Relaxed structures: Cd3Mn2Te5

In Cd3Mn2Te5, the spins of the Mn atoms were started parallel, alternating in sign from one plane of Mn to the next, or absent. Indices refer to the conventional cell of the ordered crystal (R-3m). On the cubic axes of the simpler crystal in which Mn and Cd aren't told apart, (10-10) is of the type {211}. The atoms, the lattice and the sizes of the moments relaxed in each state.

Cd3Mn2Te5 (R-3m), spins ferromagnetic, relaxed in PBEsol (VASP):
{"group": "R-3m", "cell": {"a": 4.144, "c": 51.076}, "sites": [["Cd", "3b", 0, 0, 0.5], ["Cd", "6c", 0, 0, 0.0987], ["Mn", "6c", 0, 0, 0.302], ["Te", "3a", 0, 0, 0], ["Te", "6c", 0, 0, 0.2017], ["Te", "6c", 0, 0, 0.3937]]}

Cd3Mn2Te5 (started in R-3m), spins alternating (10-10) planes, relaxed in PBEsol (VASP):
{"group": "C2/m", "cell": {"a": 7.186, "b": 4.148, "c": 17.135, "beta": 97.52}, "sites": [["Cd", "2d", 0, 0.5, 0.5], ["Cd", "4i", 0.102, 0, 0.2953], ["Mn", "4i", 0.2016, 0.5, 0.0939], ["Te", "2a", 0, 0, 0], ["Te", "4i", 0.1013, 0.5, 0.8197], ["Te", "4i", 0.1994, 0, 0.6052]]}

Cd3Mn2Te5 (R-3m), no spin, relaxed in PBEsol (VASP):
{"group": "R-3m", "cell": {"a": 4.043, "c": 48.846}, "sites": [["Cd", "3b", 0, 0, 0.5], ["Cd", "6c", 0, 0, 0.0935], ["Mn", "6c", 0, 0, 0.3136], ["Te", "3a", 0, 0, 0], ["Te", "6c", 0, 0, 0.2039], ["Te", "6c", 0, 0, 0.3845]]}
